Relaxed structures: CoNiCu

Films of CoNiCu with (100) faces were cut to different thicknesses. Each has the bulk's composition, and bare surfaces. Indices refer to the conventional cell of the ordered crystal (Imm2). The in-plane lattice was held at the bulk's, and all atoms relaxed.

The (100) surface of CoNiCu (Imm2), 6.2 Å film, spin-polarized, relaxed in PBEsol (GPAW):
15
Lattice="3.5251 0 0 0 7.427 0 0 0 17.9221" pbc="T T F"
Cu 1.763 3.73 6.482
Ni 1.763 6.177 6.618
Co 1.763 1.25 6.663
Ni 0 2.49 7.661
Co 0 4.949 7.715
Cu 0 7.417 7.698
Co 1.763 1.25 8.961
Cu 1.763 3.696 8.961
Ni 1.763 6.158 8.961
Co 0 4.949 10.207
Cu 0 7.417 10.225
Ni 0 2.49 10.261
Co 1.763 1.25 11.259
Ni 1.763 6.177 11.304
Cu 1.763 3.73 11.44
